Magnetic moments of DyFe4C4 (P42/n)

The starting structure is that of NdFe4B4 (P42/n), with Nd replaced by Dy, and B replaced by C.

Method
VASP relaxed the atoms and the lattice in PBE, with PBE PAW potentials (C, Fe_pv, Dy_3), a 520 eV cutoff, Gaussian smearing of 0.1 eV and 4×4×8 k-points along the computed cell's own vectors. The spins are collinear and spin–orbit coupling is left out, so no moment has an orbital part. An atom's moment is the part within a sphere round it, so the atoms' moments needn't add up to the cell's. In a test, such moments on V to Ni lay typically 0.2 to 0.4 μB from measured ordered moments. In a test, a search of spin orders like the one below ended with antiparallel spins for three in four known antiferromagnets, and with parallel ones for seven in eight ferromagnets.

Computing times, on virtual CPUs of a shared server
Method | k-points | Work | Runs | Total CPU time
PBE (VASP) | 4×4×8 | 1 cell of 18 atoms, relaxed | 5 | 81 min
A total includes any relaxation, mostly from another method's geometry, and further runs for band edges, spin states, other properties or references, whose cells and meshes can differ.

The 4f electrons of Dy are frozen in the core, as in Dy³⁺, so no computed moment includes theirs. By Hund's rules the free ion has 10 μB, from spin and orbit together, and a crystal's field can lower that. The PBE formation energy is against the pure elements, each relaxed by the same method, and has no fitted corrections. In a test on known compounds, such values lay typically 0.05 eV per atom from measured enthalpies, and over 0.18 in one case of ten.

Structure
The crystal is tetragonal (P42/n). Its 18-atom cell in fractional coordinates:
a, b, c = 6.969, 6.969, 3.585 Å; α, β, γ = 90°, 90°, 90°
C 0.6677 0.7837 0.1224
C 0.3323 0.2163 0.1224
C 0.2837 0.8323 0.6224
C 0.7163 0.1677 0.6224
C 0.8323 0.7163 0.3776
C 0.1677 0.2837 0.3776
C 0.2163 0.6677 0.8776
C 0.7837 0.3323 0.8776
Fe 0.1578 0.3997 0.8717
Fe 0.8422 0.6003 0.8717
Fe 0.8997 0.3422 0.3717
Fe 0.1003 0.6578 0.3717
Fe 0.3422 0.1003 0.6283
Fe 0.6578 0.8997 0.6283
Fe 0.6003 0.1578 0.1283
Fe 0.3997 0.8422 0.1283
Dy 0 0 0
Dy 0.5 0.5 0.5

Spin moments in μB, without the 4f electrons of Dy, in the same order of atoms:
PBE: −0.01 −0.01 −0.01 −0.01 −0.01 −0.01 −0.01 −0.01 0.53 0.53 0.53 0.53 0.53 0.53 0.53 0.53 −0.04 −0.04

Results
Net spin moment of the 18-atom cell, without the 4f electrons of Dy: PBE gives 4.01 μB
Formation energy: PBE gives 0.022 eV/atom
Volume: PBE gives 9.67 Å³ per atom

In PBE the state given has parallel spins, and no gap or one of under 0.1 eV. Its spins started with sizes of 3 μB on Fe. The crystal was first relaxed from a start with parallel spins, and two other patterns of signs were then tried at that geometry. The first state is the one given. The nearest other had antiparallel spins that cancel, and lay 8 meV per atom of Fe above it. So small a difference leaves the true order open. The relaxation kept the symmetry of the atoms and their starting spins. Any distortions of under 0.02 Å were then averaged out.

As the formation energy is positive, the crystal is unstable against its elements in this method.